Monoclinic Sr2Pb2As3Cl3 from first principles

This crystal was modelled from Sr2Sn2As3Cl3 (Cm; itself made from Bi2Se3 by substitution) by replacing Sn by Pb.

Method
Structure relaxed by PBE in the program GPAW. Relaxed separately: the machine-learned potential MACE-MPA-0.

Computing times, on virtual CPUs of a shared server
Method | k-points | One run
PBE (GPAW) | 6×3×6 | 2.8 min on 6 CPUs
MACE-MPA-0 | n/a | under 1 s on 1 CPU
One run is the wall time to compute the 10-atom cell from scratch, at fixed geometry with those k-points, plus any analysis of its bands, orbitals and charges, which differs between methods.

A machine-learned potential finds that this structure, once disturbed, distorts and gains at least 16 meV per atom.

Structure
The crystal is monoclinic (Cm). Its primitive cell in fractional coordinates:
a, b, c = 4.404, 9.299, 8.183 Å; α, β, γ = 113.89°, 105.61°, 90°
Cl 0.9876 0.0553 0.9752
Cl 0.3034 0.9551 0.6068
Cl 0.6421 0.9975 0.2841
As 0.2392 0.5133 0.4783
As 0.4643 0.4706 0.9287
As 0.8564 0.5185 0.7127
Sr 0.8424 0.1715 0.6847
Sr 0.4415 0.8235 0.8831
Pb 0.619 0.3332 0.238
Pb 0.1042 0.6616 0.2084

Properties
Formation energy (eV/atom): PBE gives −1.082, MACE-MPA-0 gives −1.130
Volume per atom (Å³): PBE gives 29.28, MACE-MPA-0 gives 30.36
Bulk modulus (GPa): MACE-MPA-0 gives 23

It has no band gap in PBE. mBJ in the program VASP has no result, as it failed a test of convergence.

Stability
At 0 K, MACE-MPA-0 finds no imaginary vibration in a supercell of 40 atoms.